Orthorhombic Lu3CAs from first principles

Lu3CAs was built from Sc3CAs (Cmcm) by replacing Sc by Lu.

How was it computed?
We optimised the atoms and lattice with plane-wave r2SCAN in our DFT code, keeping the symmetry. For comparison we relaxed it with the hybrid HSE06 (our DFT code), PBEsol (our DFT code) and the machine-learned potential PET-OMat-S.

Computing times, on virtual CPUs of a shared AMD EPYC server
Method | k-points | One run
r2SCAN (our DFT code) | 10×10×4 | 75 s on 2 CPUs
r2SCAN (VASP) | 10×10×4 | not given
PBEsol (our DFT code) | 10×10×4 | 44 s on 8 CPUs
r2SCAN+SOC (our DFT code) | 10×10×4 | 79 s on 8 CPUs
HSE06 (our DFT code) | 10×10×4 | 58 s on 16 CPUs
PET-OMat-S | n/a | under 1 s on 1 CPU
One run is the wall time to compute the 10-atom cell from scratch, at fixed geometry with those k-points, plus any analysis of its bands, orbitals and charges, which differs between methods.

The formation energy's elemental references include diamond-cubic C. HSE06 tends to make a metal's bands too wide and its moments too large, so a GGA is often nearer to measurement. The density of states is a broadened average over interpolated bands, and can be 20% or more from the value at the Fermi level itself.

Where are the atoms?
data_Lu3CAs
_symmetry_space_group_name_H-M 'Cmcm'
_symmetry_Int_Tables_number 63
_cell_length_a 3.712
_cell_length_b 11.727
_cell_length_c 9.085
_cell_angle_alpha 90
_cell_angle_beta 90
_cell_angle_gamma 90
loop_
_atom_site_label
_atom_site_fract_x
_atom_site_fract_y
_atom_site_fract_z
C1 0 0 0
Lu1 0 0.0613 0.75
Lu2 0 0.6271 0.0556
As1 0 0.2519 0.25

What does the calculation predict?
Formation energy (eV/atom): r2SCAN gives −0.965, HSE06 gives −0.895, PBEsol gives −0.818, PET-OMat-S gives −0.821
Volume per atom (Å³): r2SCAN gives 19.77, HSE06 gives 20.16, PBEsol gives 19.13, PET-OMat-S gives 20.16
Bulk modulus (GPa): PET-OMat-S gives 89
Density of states at E_F (states/eV per atom): r2SCAN gives 0.61, HSE06 gives 0.44, PBEsol gives 0.74
Highest phonon at Γ (cm⁻¹): PBEsol gives 479, PET-OMat-S gives 488

It has no band gap in r2SCAN, and the states at the Fermi level are mainly Lu d. It has none in HSE06 either.

What is known of its stability?
At 0 K, PBEsol finds no imaginary vibration at the zone centre.